Relaxed structures: In5AlNP5

In In5AlNP5, a fraction x of the In atoms was replaced by Ga. Every composition used one cell of 12 atoms with 5 of these sites, and the atoms and the lattice relaxed.

In5AlNP5 (Cm), relaxed in PBEsol:
{"group": "Cm", "cell": {"a": 20.82, "b": 3.994, "c": 6.934, "beta": 109.39}, "sites": [["Al", "2a", 0.3345, 0.5, 0.4967], ["In", "2a", 0.1649, 0.5, 0.9984], ["In", "2a", 0.1729, 0, 0.5089], ["In", "2a", 0.3463, 0, 0.0147], ["In", "2a", 0.4898, 0.5, 0.0185], ["In", "2a", 0.4928, 0, 0.4616], ["N", "2a", 0.4578, 0, 0.1247], ["P", "2a", 0.1194, 0, 0.1284], ["P", "2a", 0.1219, 0.5, 0.6171], ["P", "2a", 0.2954, 0.5, 0.137], ["P", "2a", 0.3009, 0, 0.6239], ["P", "2a", 0.4533, 0.5, 0.62]]}

In5AlNP5 (Cm), relaxed in r2SCAN0:
{"group": "Cm", "cell": {"a": 20.775, "b": 3.988, "c": 6.917, "beta": 109.34}, "sites": [["Al", "2a", 0.1656, 0, 0.503], ["In", "2a", 0.007, 0.5, 0.5383], ["In", "2a", 0.0097, 0, 0.9822], ["In", "2a", 0.1535, 0.5, 0.9852], ["In", "2a", 0.3276, 0.5, 0.491], ["In", "2a", 0.3351, 0, 0.0012], ["N", "2a", 0.0423, 0.5, 0.8752], ["P", "2a", 0.047, 0, 0.3808], ["P", "2a", 0.1995, 0.5, 0.3764], ["P", "2a", 0.2043, 0, 0.8625], ["P", "2a", 0.378, 0, 0.3824], ["P", "2a", 0.3805, 0.5, 0.8718]]}

In4GaAlNP5 (Cm), unstable to distortion according to a learned potential, relaxed in PBEsol:
{"group": "Cm", "cell": {"a": 20.596, "b": 3.936, "c": 6.855, "beta": 109.16}, "sites": [["Al", "2a", 0.336, 0.5, 0.4978], ["Ga", "2a", 0.4907, 0.5, 0.0166], ["In", "2a", 0.1636, 0.5, 0.0036], ["In", "2a", 0.1717, 0, 0.5069], ["In", "2a", 0.3486, 0, 0.0103], ["In", "2a", 0.4928, 0, 0.4595], ["N", "2a", 0.4615, 0, 0.1153], ["P", "2a", 0.1125, 0, 0.1257], ["P", "2a", 0.1216, 0.5, 0.6216], ["P", "2a", 0.2959, 0.5, 0.1364], ["P", "2a", 0.2997, 0, 0.6195], ["P", "2a", 0.4554, 0.5, 0.6367]]}

In4GaAlNP5 (Cm), unstable to distortion according to a learned potential, relaxed in r2SCAN0:
{"group": "Cm", "cell": {"a": 20.545, "b": 3.934, "c": 6.835, "beta": 109.12}, "sites": [["Al", "2a", 0.3356, 0.5, 0.4984], ["Ga", "2a", 0.4915, 0.5, 0.0147], ["In", "2a", 0.1636, 0.5, 0.0039], ["In", "2a", 0.1712, 0, 0.5075], ["In", "2a", 0.3486, 0, 0.0105], ["In", "2a", 0.4932, 0, 0.46], ["N", "2a", 0.4614, 0, 0.1158], ["P", "2a", 0.1128, 0, 0.1255], ["P", "2a", 0.1218, 0.5, 0.6219], ["P", "2a", 0.2962, 0.5, 0.137], ["P", "2a", 0.2993, 0, 0.6194], ["P", "2a", 0.4549, 0.5, 0.6354]]}

In2Ga3AlNP5 (Cm), relaxed in PBEsol:
{"group": "Cm", "cell": {"a": 19.873, "b": 3.849, "c": 6.666, "beta": 109.1}, "sites": [["Al", "2a", 0.3339, 0.5, 0.174], ["Ga", "2a", 0.164, 0.5, 0.3402], ["Ga", "2a", 0.3474, 0, 0.6662], ["Ga", "2a", 0.4911, 0, 0.5247], ["In", "2a", 0.1738, 0, 0.8339], ["In", "2a", 0.4895, 0.5, 0.9593], ["N", "2a", 0.4533, 0, 0.767], ["P", "2a", 0.1161, 0.5, 0.6139], ["P", "2a", 0.1252, 0, 0.1336], ["P", "2a", 0.2927, 0.5, 0.4666], ["P", "2a", 0.3061, 0, 0.9618], ["P", "2a", 0.4569, 0.5, 0.3089]]}

In2Ga3AlNP5 (Cm), relaxed in r2SCAN0:
{"group": "Cm", "cell": {"a": 19.845, "b": 3.841, "c": 6.651, "beta": 109.06}, "sites": [["Al", "2a", 0.3342, 0.5, 0.1738], ["Ga", "2a", 0.1642, 0.5, 0.34], ["Ga", "2a", 0.3477, 0, 0.6673], ["Ga", "2a", 0.491, 0, 0.5248], ["In", "2a", 0.1734, 0, 0.8335], ["In", "2a", 0.4897, 0.5, 0.9592], ["N", "2a", 0.4533, 0, 0.7669], ["P", "2a", 0.1162, 0.5, 0.6139], ["P", "2a", 0.125, 0, 0.1335], ["P", "2a", 0.2931, 0.5, 0.4666], ["P", "2a", 0.3055, 0, 0.962], ["P", "2a", 0.4567, 0.5, 0.3083]]}

InGa4AlNP5 (Cm), relaxed in PBEsol:
{"group": "Cm", "cell": {"a": 19.592, "b": 3.803, "c": 6.577, "beta": 109.3}, "sites": [["Al", "2a", 0.3317, 0.5, 0.1682], ["Ga", "2a", 0.165, 0.5, 0.3411], ["Ga", "2a", 0.1713, 0, 0.8314], ["Ga", "2a", 0.3466, 0, 0.6692], ["Ga", "2a", 0.493, 0, 0.5277], ["In", "2a", 0.4912, 0.5, 0.96], ["N", "2a", 0.4535, 0, 0.7697], ["P", "2a", 0.1211, 0.5, 0.6321], ["P", "2a", 0.1284, 0, 0.1235], ["P", "2a", 0.2935, 0.5, 0.4676], ["P", "2a", 0.2975, 0, 0.9526], ["P", "2a", 0.4571, 0.5, 0.3068]]}

InGa4AlNP5 (Cm), relaxed in r2SCAN0:
{"group": "Cm", "cell": {"a": 19.563, "b": 3.794, "c": 6.565, "beta": 109.28}, "sites": [["Al", "2a", 0.332, 0.5, 0.1685], ["Ga", "2a", 0.1653, 0.5, 0.3409], ["Ga", "2a", 0.1711, 0, 0.8318], ["Ga", "2a", 0.3469, 0, 0.6699], ["Ga", "2a", 0.4928, 0, 0.5279], ["In", "2a", 0.4911, 0.5, 0.9594], ["N", "2a", 0.4535, 0, 0.7694], ["P", "2a", 0.1213, 0.5, 0.6318], ["P", "2a", 0.128, 0, 0.1234], ["P", "2a", 0.2938, 0.5, 0.4675], ["P", "2a", 0.2973, 0, 0.9533], ["P", "2a", 0.457, 0.5, 0.3063]]}

Ga5AlNP5 (Cm), relaxed in r2SCAN:
{"group": "Cm", "cell": {"a": 19.45, "b": 3.758, "c": 6.505, "beta": 109.47}, "sites": [["Al", "2a", 0.1669, 0, 0.504], ["Ga", "2a", 0.0064, 0.5, 0.5418], ["Ga", "2a", 0.0079, 0, 0.9785], ["Ga", "2a", 0.1516, 0.5, 0.9813], ["Ga", "2a", 0.3301, 0.5, 0.4903], ["Ga", "2a", 0.3366, 0, 0.0069], ["N", "2a", 0.0426, 0.5, 0.872], ["P", "2a", 0.0411, 0, 0.377], ["P", "2a", 0.2038, 0.5, 0.3629], ["P", "2a", 0.2059, 0, 0.8805], ["P", "2a", 0.3783, 0.5, 0.8692], ["P", "2a", 0.3787, 0, 0.3855]]}

Ga5AlNP5 (Cm), relaxed in PBEsol:
{"group": "Cm", "cell": {"a": 19.411, "b": 3.748, "c": 6.495, "beta": 109.47}, "sites": [["Al", "2a", 0.3332, 0.5, 0.495], ["Ga", "2a", 0.163, 0.5, 0.9925], ["Ga", "2a", 0.1703, 0, 0.5104], ["Ga", "2a", 0.3486, 0, 0.019], ["Ga", "2a", 0.4918, 0.5, 0.0225], ["Ga", "2a", 0.4934, 0, 0.4575], ["N", "2a", 0.4575, 0, 0.1276], ["P", "2a", 0.121, 0.5, 0.6141], ["P", "2a", 0.1216, 0, 0.1314], ["P", "2a", 0.2937, 0.5, 0.1179], ["P", "2a", 0.2965, 0, 0.638], ["P", "2a", 0.4594, 0.5, 0.6239]]}

Ga5AlNP5 (Cm), relaxed in r2SCAN0:
{"group": "Cm", "cell": {"a": 19.386, "b": 3.738, "c": 6.48, "beta": 109.46}, "sites": [["Al", "2a", 0.3331, 0.5, 0.4957], ["Ga", "2a", 0.1634, 0.5, 0.9932], ["Ga", "2a", 0.1699, 0, 0.51], ["Ga", "2a", 0.3488, 0, 0.0191], ["Ga", "2a", 0.4921, 0.5, 0.0218], ["Ga", "2a", 0.4934, 0, 0.4572], ["N", "2a", 0.4575, 0, 0.1277], ["P", "2a", 0.121, 0.5, 0.6147], ["P", "2a", 0.1215, 0, 0.131], ["P", "2a", 0.2942, 0.5, 0.1192], ["P", "2a", 0.2961, 0, 0.6375], ["P", "2a", 0.4588, 0.5, 0.623]]}
